Orthorhombic Mg2ZnHgS4 from first principles

Mg2ZnHgS4 was built from MgHgS2 (I-42d) by making a 2 + 2 superlattice of Hg and Cd (001) planes, then replacing Cd by Zn.

Method
The geometry is from PBEsol (VASP, 450 eV cutoff) under symmetry constraints. Single-point runs followed with the hybrid HSE06 (VASP). Values from the machine-learned potential MACE-MPA-0 follow a separate relaxation.

Computing times, on virtual CPUs of a shared Intel Xeon server
Method | k-points | One run
PBEsol (VASP) | 5×5×2 | not given
r2SCAN (Quantum ESPRESSO) | 5×5×2 | 9.9 min on 16 CPUs
v2-sregTM (VASP) | 5×5×2 | not given
HSE06 (VASP) | 3×3×1 | not given
MACE-MPA-0 | n/a | under 1 s on 1 CPU
One run is the wall time to compute the 16-atom cell from scratch, at fixed geometry with those k-points, plus any analysis of its bands, orbitals and charges, which differs between methods.

Spin-orbit coupling is left out of the properties listed below, though the crystal holds Hg. The formation energy's elemental references include the S8 molecule.

Structure
The crystal is orthorhombic (P2221). Its primitive cell in extended XYZ format, in Å:
16
Lattice="0 -5.6284 0 -5.6007 0 0 0 0 -11.3313" pbc="T T T"
Mg 0 -2.814 -8.432
Mg -2.8 0 -2.904
Mg 0 0 -11.26
Mg -2.8 -2.814 -5.732
S -4.201 -4.298 -7.082
S -1.4 -1.329 -1.416
S -1.404 -4.315 -9.748
S -4.205 -1.313 -4.416
S -1.4 -1.331 -7.082
S -4.201 -4.299 -1.416
S -4.197 -1.313 -9.748
S -1.396 -4.315 -4.416
Zn -2.8 0 -8.406
Zn 0 0 -5.758
Hg 0 -2.814 -2.926
Hg -2.8 -2.814 -11.238

Stability
At 0 K, PBEsol finds no imaginary vibration at the zone centre.

Properties
Method | Band gap (eV) | Formation energy (eV/atom) | Volume per atom (Å³) | Bulk modulus (GPa)
PBEsol | 1.72 | −0.942 | 22.32 | 63
HSE06 | 2.87 | n/a | n/a | n/a
MACE-MPA-0 | n/a | −0.936 | 23.32 | 57

In PBEsol the gap is direct in this ordered cell; the valence edge is mainly S p; the conduction edge is mainly S s and Hg s.